Trigonal IrCo2CuAl4 from first principles

This crystal was modelled from IrCo2NiAl4 (R-3m) by replacing Ni by Cu.

The geometry is from r2SCAN (our DFT code, 500 eV cutoff) under symmetry constraints. Values from the hybrid HSE06 (our DFT code), the machine-learned potential MACE-MPA-0 and the hybrid HISS (our DFT code) follow a separate relaxation.

Computing times, on virtual CPUs of a shared AMD EPYC server
Method | k-points | One run
r2SCAN (our DFT code) | 10×10×10 | 64 s on 1 CPU
r2SCAN (VASP) | 10×10×10 | not given
MS-B86bl (VASP) | 10×10×10 | not given
r2SCAN (our DFT code, second run) | 10×10×10 | 34 s on 1 CPU
HSE06 (our DFT code) | 8×8×8 | 48 s on 6 CPUs
HISS (our DFT code) | 8×8×8 | 51 s on 6 CPUs
MACE-MPA-0 | n/a | under 1 s on 1 CPU
PBEsol+DMFT (w2dynamics) | 10×10×10 | not given
One run is the wall time to compute the 8-atom cell from scratch, at fixed geometry with those k-points, plus any analysis of its bands, orbitals and charges, which differs between methods. DMFT's k-points and times are for primitive cells, which can have fewer atoms, and one run covers its bands and all the iterations of its loop.

The properties listed below are for a state with no moment on Co. HSE06 tends to make a metal's bands too wide and its moments too large, so a GGA is often nearer to measurement. HISS tends to make a metal's bands too wide and its moments too large, so a GGA is often nearer to measurement. HISS is a doubly range-separated hybrid on PBE, with exact exchange only at middle range. The density of states is a broadened average over interpolated bands, and can be 20% or more from the value at the Fermi level itself.

The crystal is trigonal (R-3m). Its primitive cell in extended XYZ format, in Å:
8
Lattice="2.0553 3.5598 0 -2.0553 3.5598 0 0 -2.3732 6.7172" pbc="T T T"
Al 0 0 2.498
Al 0 4.746 4.219
Al 0 2.373 0.814
Al 0 2.373 5.903
Co 0 0 5.02
Co 0 4.746 1.697
Cu 0 0 0
Ir 0 2.373 3.359

At 0 K, MACE-MPA-0 finds no imaginary vibration in a supercell of 32 atoms.

Formation energy (eV/atom): r2SCAN gives −0.560, HSE06 gives −0.508, MACE-MPA-0 gives −0.580
Volume per atom (Å³): r2SCAN gives 12.29, HSE06 gives 12.24, MACE-MPA-0 gives 12.51, HISS gives 12.06
Bulk modulus (GPa): MACE-MPA-0 gives 183
Density of states at E_F (states/eV per atom): r2SCAN gives 0.61, HSE06 gives 0.48, HISS gives 0.46

It has no band gap in r2SCAN. It has none in HSE06 or HISS either. Dynamical mean-field theory (PBEsol+DMFT in w2dynamics; U = 7.3 eV and J = 0.88 eV on Co d) describes the paramagnet at 600 K. Such results depend on U and J. The paramagnet is a Fermi liquid. It has a mass enhancement of 1.4 and no large unscreened d moment.